Monoclinic Lu4O3S3 from first principles

The starting structure is that of Ga2O3 (C2/m), with half of the O replaced by S and Ga replaced by Lu in one ordered arrangement.

Structure relaxed by PBE in the program VASP. Also run on that structure: the hybrid HSE06@PBE (GPAW) and r2SCAN+D3(BJ) (VASP).

Computing times, on virtual CPUs of a shared server
Method | k-points | One run
PBE (VASP) | 7×4×7 | not given
r2SCAN+D3(BJ) (VASP) | 7×4×7 | not given
HSE06@PBE (GPAW) | 4×2×4 | 18 min on 8 CPUs
One run is the wall time to compute the 10-atom cell from scratch, at fixed geometry with those k-points, plus any analysis of its bands, orbitals and charges, which differs between methods.

A machine-learned potential finds that this structure, once disturbed, distorts and gains at least 137 meV per atom. The formation energy's elemental references include the S8 molecule. PBE (VASP): With the Lu_3 pseudopotential, Lu's bonds to O and F come out up to about 1% shorter than in all-electron runs with the same functional, and volumes up to 4% smaller.

The crystal is monoclinic (Cm). Its primitive cell in extended XYZ format, in Å:
10
Lattice="0 3.679 0 -2.254 0 6.6416 8.5307 -1.8395 -0.3601" pbc="T T T"
O 7.984 0 1.174
O 4.346 1.839 5.638
O 1.781 0 0.877
S 6.983 0 4.059
S 1.76 0 4.034
S 4.459 1.839 2.279
Lu 1.61 1.839 2.008
Lu 4.369 0 4.416
Lu -0.287 0 5.498
Lu 6.911 1.839 1.064

Property | Method and value
Band gap (eV) | PBE gives 1.91, HSE06@PBE gives 2.91, r2SCAN+D3(BJ) gives 2.22
Formation energy (eV/atom) | PBE gives −2.680
Volume per atom (Å³) | PBE gives 20.55

In PBE the gap is nearly direct; the valence edge is mainly S p; the conduction edge is mainly Lu d. The machine-learned potential MACE-MPA-0+D3(BJ) has no result, as it relaxes the parent to another structure.